Crystal record: W2Mo2SeSTe6 (Cm)

W2Mo2SeSTe6 was built from WMoSTe3 (Imm2; itself made from MoTe2 by substitution) by replacing 50% of the S by Se in an ordered pattern.

Method
We optimised the atoms and lattice with plane-wave rev-vdW-DF2 in VASP, keeping the symmetry. We then ran SCAN (VASP) on the result.

Computing times, on virtual CPUs of a shared server
Method | k-points | One run
rev-vdW-DF2 (VASP) | 7×7×7 | 3.2 min on 16 CPUs
SCAN (VASP) | 7×7×7 | 7.6 min on 12 CPUs
One run is the wall time to compute the 12-atom cell from scratch, at fixed geometry with those k-points, plus any analysis of its bands, orbitals and charges, which differs between methods.

Spin-orbit coupling is left out of the properties listed below, though the crystal holds Te and W. The formation energy's elemental references include the S8 molecule. In rev-vdW-DF2, the conduction edge lies off the points of symmetry and was only roughly located, which at times puts the electron mass 10% or more off. In SCAN, the valence edge lies off the points of symmetry and was only roughly located, which at times puts the hole mass 10% or more off.

Structure
The crystal is monoclinic (Cm). Its primitive cell in extended XYZ format, in Å:
12
Lattice="0 -3.4596 0 -5.9862 0 -0.0041 -3.0036 1.7298 -13.8696" pbc="T T T"
Se -4.981 -1.73 -12.211
S -1.978 0 -1.519
Mo -3.886 0 -0.033
Mo -1.086 -1.73 -0.027
Te -7.996 0 -12.106
Te -7.008 -1.73 -5.083
Te -6.987 -1.73 -8.798
Te -4.993 -1.73 -1.84
Te -3.994 0 -5.088
Te -4.009 0 -8.791
W -2.004 0 -6.946
W -5.004 -1.73 -6.932

Properties
Property | rev-vdW-DF2 | SCAN
Band gap (eV) | 0.50 | 0.54
Formation energy (eV/atom) | −0.283 | n/a
Volume per atom (Å³) | 23.93 | n/a
Harmonic-mean electron mass (m_e) | 0.632 | 0.633
Harmonic-mean hole mass (m_e) | n/a | 0.58

In rev-vdW-DF2 the gap is indirect; the valence edge is mainly W d; the conduction edge is mainly Mo d.